Mo4Cr (I4/m)

This crystal was modelled from Ta4Cr (I4/m) by replacing Ta by V, then replacing V by Mo.

We optimised the atoms and lattice with plane-wave r2SCAN in our DFT code, keeping the symmetry. We then ran LDA (VASP) on the result. For comparison we relaxed it with PBEsol (our DFT code) and the machine-learned potential SevenNet-l3i5.

Computing times, on virtual CPUs of a shared AMD EPYC server
Method | k-points | One run
r2SCAN (our DFT code) | 13×13×13 | 90 s on 1 CPU
PBEsol (our DFT code) | 13×13×13 | 52 s on 1 CPU
LDA (VASP) | 13×13×13 | not given
OFR2 (VASP) | 13×13×13 | not given
r2SCAN (our DFT code, second run) | 13×13×13 | 50 s on 1 CPU
SevenNet-l3i5 | n/a | under 1 s on 1 CPU
One run is the wall time to compute the 5-atom cell from scratch, at fixed geometry with those k-points, plus any analysis of its bands, orbitals and charges, which differs between methods.

The properties listed below are for a state with no moment on Cr. The density of states is a broadened average over interpolated bands, and can be 20% or more from the value at the Fermi level itself.

The crystal is tetragonal (I4/m). Its primitive cell in POSCAR format:
Mo4Cr
1.0
-3.4615 3.4615 1.5491
3.4615 -3.4615 1.5491
3.4615 3.4615 -1.5491
Cr Mo
1 4
Direct
0 0 0
0.204 0.4001 0.6041
0.796 0.5999 0.3959
0.5999 0.204 0.8039
0.4001 0.796 0.1961

At 0 K, r2SCAN finds no imaginary vibration at the zone centre. In r2SCAN it is unstable against its elements.

Property | r2SCAN | PBEsol | SevenNet-l3i5 | LDA
Formation energy (eV/atom) | 0.107 | 0.053 | 0.016 | n/a
Volume per atom (Å³) | 14.85 | 14.56 | 15.12 | n/a
Bulk modulus (GPa) | n/a | 277 | 235 | n/a
Density of states at E_F (states/eV per atom) | 0.62 | 0.69 | n/a | 0.71
Shear modulus (GPa) | n/a | 121 | 39 | n/a
Debye temperature from elasticity (K) | n/a | 476 | 277 | n/a
Highest phonon at Γ (cm⁻¹) | 275 | 275 | 215 | n/a

It has no band gap in r2SCAN, and the states at the Fermi level are mainly Mo d and Cr d.